Relaxed structures: CuCo2S4

The amount of Si in CuCo2S4 was varied, by putting it in place of one Co atom in cells of 28 and 14 atoms. In each cell the atoms and the lattice relaxed.

CuCo2S4 (Fd-3m), relaxed in r2SCAN (VASP):
{"group": "Fd-3m", "origin": 2, "cell": {"a": 9.425}, "sites": [["Co", "16d", 0, 0, 0.5], ["Cu", "8a", 0.125, 0.125, 0.125], ["S", "32e", 0.0121, 0.0121, 0.7379]]}

Si substituting for Co in CuCo2S4 (Fd-3m), 12.5% Si, relaxed in r2SCAN (VASP):
{"group": "P2/m", "cell": {"a": 6.665, "b": 6.701, "c": 9.466, "beta": 90.31}, "sites": [["Co", "1c", 0, 0, 0.5], ["Co", "1e", 0.5, 0.5, 0], ["Co", "1g", 0.5, 0, 0.5], ["Co", "4o", 0.2504, 0.2501, 0.2514], ["Cu", "2m", 0.2508, 0, 0.871], ["Cu", "2n", 0.2533, 0.5, 0.6222], ["S", "2m", 0.0252, 0, 0.2634], ["S", "2m", 0.4743, 0, 0.2633], ["S", "2n", 0.0227, 0.5, 0.2416], ["S", "2n", 0.476, 0.5, 0.2379], ["S", "4o", 0.2506, 0.2259, 0.4867], ["S", "4o", 0.2534, 0.271, 0.0117], ["Si", "1b", 0, 0.5, 0]]}

Si substituting for Co in CuCo2S4 (Fd-3m), 12.5% Si, relaxed in PBEsol (VASP):
{"group": "P2/m", "cell": {"a": 6.592, "b": 6.644, "c": 9.376, "beta": 90.38}, "sites": [["Co", "1c", 0, 0, 0.5], ["Co", "1e", 0.5, 0.5, 0], ["Co", "1g", 0.5, 0, 0.5], ["Co", "4o", 0.2499, 0.2502, 0.2517], ["Cu", "2m", 0.2515, 0, 0.8712], ["Cu", "2n", 0.2538, 0.5, 0.6216], ["S", "2m", 0.0262, 0, 0.264], ["S", "2m", 0.4725, 0, 0.264], ["S", "2n", 0.0235, 0.5, 0.2431], ["S", "2n", 0.4742, 0.5, 0.2371], ["S", "4o", 0.2507, 0.2246, 0.4861], ["S", "4o", 0.2554, 0.2706, 0.0126], ["Si", "1b", 0, 0.5, 0]]}

Si substituting for Co in CuCo2S4 (Fd-3m), 12.5% Si, relaxed in LDA (CP2K):
{"group": "P2/m", "cell": {"a": 6.558, "b": 6.596, "c": 9.311, "beta": 90.29}, "sites": [["Co", "1c", 0, 0, 0.5], ["Co", "1e", 0.5, 0.5, 0], ["Co", "1g", 0.5, 0, 0.5], ["Co", "4o", 0.2502, 0.2499, 0.2516], ["Cu", "2m", 0.2508, 0, 0.8712], ["Cu", "2n", 0.254, 0.5, 0.622], ["S", "2m", 0.026, 0, 0.2636], ["S", "2m", 0.4735, 0, 0.2637], ["S", "2n", 0.0238, 0.5, 0.2432], ["S", "2n", 0.4746, 0.5, 0.2374], ["S", "4o", 0.2507, 0.2249, 0.4866], ["S", "4o", 0.2553, 0.2704, 0.0124], ["Si", "1b", 0, 0.5, 0]]}

Si substituting for Co in CuCo2S4 (Fd-3m), 25% Si, relaxed in r2SCAN (VASP):
{"group": "R-3m", "cell": {"a": 6.733, "c": 16.314}, "sites": [["Co", "9e", 0, 0.5, 0], ["Cu", "6c", 0, 0, 0.1266], ["S", "6c", 0, 0, 0.2629], ["S", "18h", 0.0285, 0.5142, 0.2551], ["Si", "3b", 0, 0, 0.5]]}

Si substituting for Co in CuCo2S4 (Fd-3m), 25% Si, relaxed in PBEsol (VASP):
{"group": "R-3m", "cell": {"a": 6.679, "c": 16.12}, "sites": [["Co", "9d", 0, 0.5, 0.5], ["Cu", "6c", 0, 0, 0.3738], ["S", "6c", 0, 0, 0.2363], ["S", "18h", 0.0281, 0.5141, 0.756], ["Si", "3a", 0, 0, 0]]}

Si substituting for Co in CuCo2S4 (Fd-3m), 25% Si, relaxed in LDA (CP2K):
{"group": "R-3m", "cell": {"a": 6.627, "c": 16.057}, "sites": [["Co", "9d", 0, 0.5, 0.5], ["Cu", "6c", 0, 0, 0.3735], ["S", "6c", 0, 0, 0.2366], ["S", "18h", 0.0278, 0.5139, 0.756], ["Si", "3a", 0, 0, 0]]}
